Relaxed structures: NaSr2LaS4

One point defect at a time was put into NaSr2LaS4: S vacancy (next to 2 La, 1 Na and 3 Sr); S vacancy (next to 1 La, 2 Na and 3 Sr); Sr vacancy (site 2 of 2). The perfect cell has 32 atoms. Its lattice was held, and the atoms relaxed.

NaSr2LaS4 (P2/m), relaxed in r2SCAN:
{"group": "P2/m", "cell": {"a": 7.23, "b": 4.249, "c": 7.273, "beta": 108.75}, "sites": [["La", "1e", 0.5, 0.5, 0], ["Na", "1a", 0, 0, 0], ["S", "2m", 0.2566, 0, 0.7597], ["S", "2n", 0.2589, 0.5, 0.247], ["Sr", "1f", 0, 0.5, 0.5], ["Sr", "1g", 0.5, 0, 0.5]]}

NaSr2LaS4 (P2/m), relaxed in PBEsol:
{"group": "P2/m", "cell": {"a": 7.149, "b": 4.201, "c": 7.195, "beta": 108.85}, "sites": [["La", "1e", 0.5, 0.5, 0], ["Na", "1a", 0, 0, 0], ["S", "2m", 0.2573, 0, 0.7597], ["S", "2n", 0.2592, 0.5, 0.2472], ["Sr", "1f", 0, 0.5, 0.5], ["Sr", "1g", 0.5, 0, 0.5]]}

NaSr2LaS4 (P2/m), relaxed in r2SCAN+D4:
{"group": "P2/m", "cell": {"a": 7.205, "b": 4.236, "c": 7.253, "beta": 108.79}, "sites": [["La", "1e", 0.5, 0.5, 0], ["Na", "1a", 0, 0, 0], ["S", "2m", 0.2561, 0, 0.7596], ["S", "2n", 0.2582, 0.5, 0.2467], ["Sr", "1f", 0, 0.5, 0.5], ["Sr", "1g", 0.5, 0, 0.5]]}

A neutral S vacancy (next to 2 La, 1 Na and 3 Sr) in NaSr2LaS4 (P2/m), 32-atom cell, spin-polarized, relaxed in r2SCAN:
31
Lattice="0 -8.4987 0 4.895 -4.2493 6.8849 -9.5649 0 6.8907" pbc="T T T"
Sr 2.415 -8.499 3.46
Sr -1.164 -6.358 3.45
Sr -1.164 -2.14 3.45
S 3.593 -10.619 5.187
S -7.152 -8.499 5.223
S -3.623 -6.38 5.182
S 3.593 -6.379 5.187
S -7.151 -4.249 5.227
S 0.089 -4.249 5.241
S -3.623 -2.119 5.182
La 1.305 -10.638 6.906
Na -9.553 -8.499 6.892
Na -2.348 -8.499 6.884
La -5.955 -6.375 6.89
La 1.305 -6.36 6.906
Na -2.335 -4.249 6.883
La -5.955 -2.124 6.89
S 2.485 -8.499 8.548
S -4.749 -4.249 8.543
S 2.482 -4.249 8.538
S -1.031 -10.611 8.563
S -4.774 -8.499 8.558
S -8.278 -6.373 8.593
S -1.031 -6.387 8.563
S -8.278 -2.126 8.593
Sr -3.507 -10.62 10.327
Sr 0.11 -8.499 10.331
Sr -3.507 -6.377 10.327
Sr -7.115 -4.249 10.332
Sr 0.107 -4.249 10.326
Na -4.666 -8.499 13.771

A neutral S vacancy (next to 2 La, 1 Na and 3 Sr) in NaSr2LaS4 (P2/m), 32-atom cell, spin-polarized, relaxed in PBEsol:
31
Lattice="0 -8.4019 0 4.8336 -4.201 6.8022 -9.464 0 6.8215" pbc="T T T"
Sr 2.4 -8.402 3.4
Sr -1.163 -6.257 3.4
Sr -1.163 -2.145 3.4
S 3.536 -10.489 5.124
S -3.582 -6.309 5.125
S 3.536 -6.314 5.124
S -3.582 -2.093 5.125
S -7.076 -8.402 5.166
S -7.073 -4.201 5.169
S 0.092 -4.201 5.181
La 1.298 -10.546 6.847
Na -9.445 -8.402 6.825
Na -2.349 -8.402 6.816
La -5.895 -6.3 6.814
La 1.298 -6.258 6.847
Na -2.316 -4.201 6.806
La -5.895 -2.102 6.814
S 2.442 -8.402 8.448
S -1.023 -10.487 8.46
S -4.735 -8.402 8.467
S -8.196 -6.304 8.51
S -1.023 -6.317 8.46
S -4.709 -4.201 8.452
S 2.454 -4.201 8.459
S -8.196 -2.098 8.51
Sr -3.477 -10.5 10.21
Sr 0.096 -8.402 10.212
Sr -3.477 -6.303 10.21
Sr -7.045 -4.201 10.22
Sr 0.094 -4.201 10.215
Na -4.625 -8.402 13.618

A neutral S vacancy (next to 2 La, 1 Na and 3 Sr) in NaSr2LaS4 (P2/m), 32-atom cell, spin-polarized, relaxed in r2SCAN+D4:
31
Lattice="0 -8.4724 0 4.8747 -4.2362 6.8619 -9.5351 0 6.8749" pbc="T T T"
Sr -1.161 -6.342 3.442
Sr -4.769 -4.236 3.438
Sr -1.161 -2.13 3.442
Sr 2.403 -8.472 3.45
S 3.583 -10.586 5.171
S -7.133 -8.472 5.21
S -3.609 -6.361 5.171
S 3.583 -6.359 5.171
S -7.131 -4.236 5.215
S 0.084 -4.236 5.225
S -3.609 -2.111 5.171
La 1.295 -10.602 6.883
Na -9.526 -8.472 6.875
Na -2.339 -8.472 6.862
La -5.938 -6.356 6.872
La 1.295 -6.343 6.883
Na -9.531 -4.236 6.872
Na -2.33 -4.236 6.864
La -5.938 -2.117 6.872
S -1.038 -10.577 8.536
S -4.76 -8.472 8.536
S 2.476 -8.472 8.525
S -1.038 -6.368 8.536
S -4.734 -4.236 8.52
S 2.472 -4.236 8.512
S -8.257 -6.354 8.569
S -8.257 -2.119 8.569
Sr -3.5 -10.587 10.297
Sr -3.5 -6.358 10.297
Sr -7.096 -4.236 10.305
Sr 0.102 -4.236 10.294

A neutral S vacancy (next to 1 La, 2 Na and 3 Sr) in NaSr2LaS4 (P2/m), 32-atom cell, spin-polarized, relaxed in r2SCAN:
31
Lattice="0 -8.4987 0 4.895 -4.2493 6.8849 -9.5649 0 6.8907" pbc="T T T"
Sr 2.475 -8.558 3.483
Sr -1.234 -6.374 3.506
Sr 2.475 -4.19 3.483
Sr -1.176 -2.125 3.454
S 3.577 -6.374 5.133
S 3.642 -10.623 5.221
S 0.083 -8.49 5.207
S -3.61 -6.374 5.19
S 0.083 -4.258 5.207
S -3.626 -2.125 5.19
S -7.158 -8.476 5.264
S -7.158 -4.272 5.264
Na 4.821 -8.347 6.787
La -5.827 -6.374 6.828
Na 4.821 -4.401 6.787
La 1.27 -10.623 6.906
Na -2.318 -8.536 6.905
La 1.259 -6.374 6.89
Na -2.318 -4.212 6.905
La -5.937 -2.125 6.891
S -1.046 -10.623 8.598
S -4.763 -8.485 8.56
S 2.507 -8.511 8.552
S -1.058 -6.374 8.583
S -4.763 -4.263 8.56
S 2.507 -4.237 8.552
S -8.287 -2.125 8.594
Sr -3.484 -10.623 10.337
Sr 0.104 -8.48 10.319
Sr -3.496 -6.374 10.328
Sr 0.104 -4.268 10.319

A neutral S vacancy (next to 1 La, 2 Na and 3 Sr) in NaSr2LaS4 (P2/m), 32-atom cell, spin-polarized, relaxed in PBEsol:
31
Lattice="0 -8.4019 0 4.8336 -4.201 6.8022 -9.464 0 6.8215" pbc="T T T"
Sr 2.443 -8.463 3.443
Sr 2.443 -4.14 3.443
Sr -1.166 -2.1 3.415
Sr -1.225 -6.301 3.466
S -3.574 -6.301 5.128
S 3.527 -6.301 5.068
S -3.593 -2.1 5.132
S 3.591 -10.502 5.156
S -7.075 -8.377 5.213
S 0.082 -8.393 5.151
S -7.075 -4.226 5.213
S 0.082 -4.21 5.151
Na 4.769 -8.268 6.719
La -5.762 -6.301 6.748
Na 4.769 -4.335 6.719
La 1.246 -10.502 6.826
Na -2.299 -8.438 6.828
La 1.241 -6.301 6.811
Na -2.299 -4.165 6.828
La -5.876 -2.1 6.817
S -1.042 -10.502 8.503
S -4.724 -8.387 8.464
S 2.464 -8.414 8.452
S -1.055 -6.301 8.485
S -4.724 -4.216 8.464
S 2.464 -4.189 8.452
S -8.196 -2.1 8.507
Sr -3.455 -10.502 10.223
Sr 0.091 -8.382 10.199
Sr -3.468 -6.301 10.217
Sr 0.091 -4.221 10.199

A neutral S vacancy (next to 1 La, 2 Na and 3 Sr) in NaSr2LaS4 (P2/m), 32-atom cell, spin-polarized, relaxed in r2SCAN+D4:
31
Lattice="0 -8.4724 0 4.8747 -4.2362 6.8619 -9.5351 0 6.8749" pbc="T T T"
Sr -1.175 -2.118 3.444
Sr 2.463 -8.531 3.47
Sr -1.228 -6.354 3.492
Sr 2.463 -4.178 3.47
S 3.564 -6.354 5.117
S 3.63 -10.591 5.206
S 0.077 -8.463 5.191
S -3.596 -6.354 5.18
S 0.077 -4.245 5.191
S -3.612 -2.118 5.179
S -7.139 -8.45 5.252
S -7.139 -4.259 5.252
Na 4.802 -8.324 6.766
La -5.813 -6.354 6.813
Na 4.802 -4.385 6.766
La 1.261 -10.591 6.884
Na -2.315 -8.507 6.885
La 1.251 -6.354 6.87
Na -2.315 -4.202 6.885
La -5.919 -2.118 6.873
S -4.747 -8.459 8.538
S 2.498 -8.485 8.526
S -4.747 -4.25 8.538
S 2.498 -4.224 8.526
S -1.051 -10.591 8.57
S -1.062 -6.354 8.556
S -8.267 -2.118 8.57
Sr -3.477 -10.591 10.307
Sr 0.099 -8.455 10.289
Sr -3.488 -6.354 10.301
Sr 0.099 -4.254 10.289

A neutral Sr vacancy (site 2 of 2) in NaSr2LaS4 (P2/m), 32-atom cell, spin-polarized, relaxed in r2SCAN:
{"group": "C2/m", "cell": {"a": 16.895, "b": 8.499, "c": 11.788, "beta": 90.36}, "sites": [["La", "8j", 0.1232, 0.2474, 0.7481], ["Na", "2c", 0, 0, 0.5], ["Na", "2d", 0, 0.5, 0.5], ["Na", "4i", 0.2402, 0, 0.0008], ["S", "4i", 0.0037, 0.5, 0.7483], ["S", "4i", 0.0057, 0, 0.7494], ["S", "4i", 0.2448, 0, 0.7519], ["S", "4i", 0.2463, 0.5, 0.7508], ["S", "8j", 0.1264, 0.2507, 0.5051], ["S", "8j", 0.1298, 0.2696, 0.9948], ["Sr", "2b", 0, 0.5, 0], ["Sr", "4i", 0.2499, 0.5, 0.4998], ["Sr", "8j", 0.1237, 0.2466, 0.249]]}

A neutral Sr vacancy (site 2 of 2) in NaSr2LaS4 (P2/m), 32-atom cell, spin-polarized, relaxed in PBEsol:
{"group": "C2/m", "cell": {"a": 16.689, "b": 8.402, "c": 11.666, "beta": 90.39}, "sites": [["La", "8j", 0.1235, 0.2473, 0.7498], ["Na", "2c", 0, 0, 0.5], ["Na", "2d", 0, 0.5, 0.5], ["Na", "4i", 0.2418, 0, 0.0006], ["S", "4i", 0.0039, 0.5, 0.749], ["S", "4i", 0.0056, 0, 0.7487], ["S", "4i", 0.2451, 0, 0.7511], ["S", "4i", 0.2457, 0.5, 0.7502], ["S", "8j", 0.1266, 0.2505, 0.5051], ["S", "8j", 0.1294, 0.2657, 0.9944], ["Sr", "2b", 0, 0.5, 0], ["Sr", "4i", 0.2497, 0.5, 0.4998], ["Sr", "8j", 0.1239, 0.2463, 0.2478]]}

A neutral Sr vacancy (site 2 of 2) in NaSr2LaS4 (P2/m), 32-atom cell, spin-polarized, relaxed in r2SCAN+D4:
{"group": "C2/m", "cell": {"a": 16.834, "b": 8.472, "c": 11.755, "beta": 90.4}, "sites": [["La", "8j", 0.1232, 0.2474, 0.7483], ["Na", "2c", 0, 0, 0.5], ["Na", "2d", 0, 0.5, 0.5], ["Na", "4i", 0.2404, 0, 0.0008], ["S", "4i", 0.0035, 0.5, 0.7482], ["S", "4i", 0.0054, 0, 0.7495], ["S", "4i", 0.2451, 0, 0.7521], ["S", "4i", 0.2463, 0.5, 0.751], ["S", "8j", 0.1262, 0.2505, 0.5049], ["S", "8j", 0.1298, 0.2683, 0.995], ["Sr", "2b", 0, 0.5, 0], ["Sr", "4i", 0.2498, 0.5, 0.4998], ["Sr", "8j", 0.1238, 0.2465, 0.2489]]}
